Relaxed structures: NaNO2

One point defect at a time was put into NaNO2: N vacancy; Na vacancy. The perfect cell has 32 atoms. Its lattice was held, and the atoms relaxed.

A neutral N vacancy in NaNO2 (Imm2), 32-atom cell, spin-polarized, relaxed in r2SCAN (VASP):
31
Lattice="0 5.383 -5.4983 0 5.383 5.4983 6.9148 -5.383 0" pbc="T T T"
O 0 5.771 -4.885
O 5.175 1.651 -2.768
O 1.718 3.747 -2.766
O 5.185 3.774 -2.784
O 1.674 1.622 -2.743
Na 0 5.401 -2.434
Na 3.47 0.015 -2.272
Na 3.446 5.398 -2.272
N 1.696 2.692 -2.068
N 5.195 2.717 -2.087
O 0 4.301 -0.052
O 0 6.428 -0.071
O 0 9.991 -0.072
O 3.471 -1.039 -0.016
O 3.486 1.086 -0.013
O 3.445 4.344 -0.016
O 3.429 6.469 -0.013
Na 5.164 -2.726 0.474
Na 1.752 2.657 0.474
Na 5.241 2.785 0.453
Na 1.674 8.168 0.453
N 0 5.372 0.626
N 3.474 0.022 0.673
N 3.441 5.405 0.673
O 1.74 1.651 2.73
O 5.197 3.747 2.732
O 1.731 3.774 2.715
O 5.241 1.622 2.755
Na 0 5.358 3.194
N 1.72 2.717 3.411
N 5.22 2.692 3.43

A neutral N vacancy in NaNO2 (Imm2), 32-atom cell, spin-polarized, relaxed in PBE (VASP):
31
Lattice="0 5.4751 -5.609 0 5.4751 5.609 7.2848 -5.4751 0" pbc="T T T"
O 0 5.848 -4.956
O 1.75 1.652 -2.777
O 5.454 1.684 -2.823
O 1.803 3.792 -2.817
O 5.461 3.823 -2.83
Na 0 5.489 -2.485
Na 3.652 0.009 -2.336
Na 3.633 5.484 -2.336
N 1.779 2.734 -2.108
N 5.47 2.755 -2.136
O 0 6.528 -0.062
O 0 10.184 -0.087
O 3.644 -1.038 -0.011
O 3.666 1.102 -0.007
O 0 4.385 -0.041
O 3.641 4.437 -0.011
O 3.619 6.577 -0.007
Na 5.525 2.845 0.449
Na 1.76 8.32 0.449
Na 5.424 -2.754 0.468
Na 1.862 2.721 0.468
N 0 5.464 0.638
N 3.652 0.031 0.681
N 3.634 5.506 0.681
O 1.831 1.684 2.786
O 5.535 1.652 2.832
O 1.825 3.823 2.779
O 5.482 3.792 2.792
Na 0 5.438 3.244
N 5.506 2.734 3.501
N 1.816 2.755 3.473

A neutral Na vacancy in NaNO2 (Imm2), 32-atom cell, spin-polarized, relaxed in r2SCAN (VASP):
{"group": "Fmm2", "cell": {"a": 10.766, "b": 13.83, "c": 10.997}, "sites": [["N", "4a", 0, 0, 0.4648], ["N", "4a", 0, 0, 0.916], ["N", "8c", 0, 0.2427, 0.4405], ["N", "16e", 0.2436, 0.1277, 0.1898], ["Na", "4a", 0, 0, 0.1798], ["Na", "8c", 0, 0.2478, 0.2091], ["Na", "16e", 0.2433, 0.1301, 0.9552], ["O", "8d", 0.0986, 0, 0.9794], ["O", "8d", 0.1018, 0, 0.5125], ["O", "16e", 0.0985, 0.246, 0.503], ["O", "16e", 0.1446, 0.1129, 0.2506], ["O", "16e", 0.1635, 0.1488, 0.7526]]}

A neutral Na vacancy in NaNO2 (Imm2), 32-atom cell, spin-polarized, relaxed in PBE (VASP):
{"group": "Fmm2", "cell": {"a": 10.95, "b": 14.57, "c": 11.218}, "sites": [["N", "4a", 0, 0, 0.4565], ["N", "4a", 0, 0, 0.9193], ["N", "8c", 0, 0.245, 0.4412], ["N", "16e", 0.2438, 0.1293, 0.1905], ["Na", "4a", 0, 0, 0.1848], ["Na", "8c", 0, 0.2496, 0.71], ["Na", "16e", 0.2469, 0.1292, 0.9574], ["O", "8d", 0.0979, 0, 0.9805], ["O", "8d", 0.1, 0, 0.5082], ["O", "16e", 0.0976, 0.2476, 0.5026], ["O", "16e", 0.1448, 0.1126, 0.2469], ["O", "16e", 0.1665, 0.1508, 0.7546]]}
